Crystal record: Mg3Zr2TaZn3Sn3 (P-1)

Mg3Zr2TaZn3Sn3 was derived from MgZrZnSn (Pmmm) by replacing 33.3% of the Zr by Ta in an ordered pattern.

Structure relaxed by PBEsol in a DFT program. Relaxed separately: the hybrid HSE06 and the machine-learned potential PET-MAD-S 1.6.

Computing times, on virtual CPUs of a shared AMD EPYC server
Method | k-points | One run
PBEsol | 6×6×5 | 99 s on 1 CPU
r2SCAN | 6×6×5 | 73 s on 2 CPUs
HSE06 | 6×6×5 | 3.6 min on 8 CPUs
PET-MAD-S 1.6 | n/a | under 1 s on 1 CPU
One run is the wall time to compute the 12-atom cell from scratch, at fixed geometry with those k-points, plus any analysis of its bands, orbitals and charges, which differs between methods.

HSE06 tends to make a metal's bands too wide and its moments too large, so a GGA is often nearer to measurement. The density of states is a broadened average over interpolated bands, and can be 20% or more from the value at the Fermi level itself.

The crystal is triclinic (P-1). Its primitive cell in POSCAR format:
Mg3Zr2TaZn3Sn3
1.0
4.117 -4.2287 -0.0065
-4.1116 -0.0014 -4.2815
4.1202 4.2252 -4.2884
Mg Zn Ta Zr Sn
3 3 1 2 3
Direct
0 0 0
0.3387 0.6662 0.3287
0.6613 0.3338 0.6713
0.8321 0.6638 0.3273
0.1679 0.3362 0.6727
0.5 0 0
0.5 0.5 0
0.8355 0.1682 0.3402
0.1645 0.8318 0.6598
0 0.5 0
0.3364 0.169 0.3274
0.6636 0.831 0.6726

At 0 K, PBEsol finds no imaginary vibration at the zone centre.

Formation energy (eV/atom): PBEsol gives −0.196, HSE06 gives −0.189, PET-MAD-S 1.6 gives −0.188
Volume per atom (Å³): PBEsol gives 18.65, HSE06 gives 19.06, PET-MAD-S 1.6 gives 19.20
Bulk modulus (GPa): PBEsol gives 93, PET-MAD-S 1.6 gives 83
Density of states within 0.4 eV of E_F (states/eV per atom): PBEsol gives 0.45, HSE06 gives 0.35
Shear modulus (GPa): PBEsol gives 57, PET-MAD-S 1.6 gives 44
Debye temperature from elasticity (K): PBEsol gives 347, PET-MAD-S 1.6 gives 309

It has no band gap in PBEsol, and the states at the Fermi level are mainly Zr d and Ta d. It has none in HSE06 either.